Relaxed structures: Si3N4

One point defect at a time was put into Si3N4: N vacancy (site 1 of 2); N vacancy (site 2 of 2); Si vacancy. The perfect cell has 28 atoms. Its lattice was held, and the atoms relaxed.

A neutral N vacancy (site 1 of 2) in Si3N4 (P63/m), 28-atom cell, spin-polarized, relaxed in r2SCAN (VASP):
{"group": "P-6", "cell": {"a": 7.604, "c": 5.807}, "sites": [["N", "1c", "1/3", "2/3", 0], ["N", "2i", "2/3", "1/3", 0.2504], ["N", "3j", 0.3283, 0.035, 0], ["N", "3k", 0.3263, 0.0342, 0.5], ["N", "6l", 0.036, 0.6995, 0.2502], ["Si", "3j", 0.178, 0.7732, 0], ["Si", "3k", 0.1848, 0.7673, 0.5], ["Si", "6l", 0.4054, 0.179, 0.2508]]}

A neutral N vacancy (site 2 of 2) in Si3N4 (P63/m), 28-atom cell, spin-polarized, relaxed in r2SCAN (VASP):
27
Lattice="0 0 5.8066 7.6038 0 0 -3.8019 6.5851 0" pbc="T T T"
Si 5.187 1.149 0.728
Si 2.223 1.527 0.732
N -1.006 2.157 0.724
N 3.824 2.214 0.738
Si 4.078 3.947 0.731
N 2.448 4.626 0.748
N -1.461 6.373 0.747
N 5.199 0.199 2.177
N 1.39 1.995 2.177
Si -0.205 2.653 2.177
N -0.076 4.371 2.177
Si 1.545 5.057 2.177
Si -1.561 5.326 2.177
Si 5.187 1.149 3.627
Si 2.223 1.527 3.622
N -1.006 2.157 3.631
N 3.824 2.214 3.617
Si 4.078 3.947 3.624
N 2.448 4.626 3.607
N -1.461 6.373 3.608
N 5.196 0.203 5.081
N 1.399 1.993 5.081
Si -0.196 2.68 5.081
N 0.02 4.399 5.081
N 4.851 4.413 5.081
Si 1.62 5.064 5.081
Si -1.376 5.439 5.081

A neutral Si vacancy in Si3N4 (P63/m), 28-atom cell, spin-polarized, relaxed in r2SCAN (VASP):
27
Lattice="0 0 5.8066 7.6038 0 0 -3.8019 6.5851 0" pbc="T T T"
N -1.515 6.42 0.61
Si 5.145 1.165 0.72
Si 2.2 1.517 0.726
N -1.034 2.15 0.716
N 3.78 2.209 0.725
Si 4.034 3.921 0.722
N 2.486 4.702 0.716
N 5.169 0.23 2.177
N 1.354 1.97 2.177
Si -0.255 2.631 2.177
N 4.874 4.222 2.177
N 0.183 4.271 2.177
Si 1.658 5.124 2.177
Si 5.145 1.165 3.635
Si 2.2 1.517 3.629
N -1.034 2.15 3.639
N 3.78 2.209 3.63
Si 4.034 3.921 3.633
N 2.486 4.702 3.639
N -1.515 6.42 3.745
N 5.173 0.222 5.081
N 1.371 2.026 5.081
Si -0.23 2.671 5.081
N 4.856 4.333 5.081
N 0.026 4.392 5.081
Si 1.616 5.103 5.081
Si -1.388 5.391 5.081
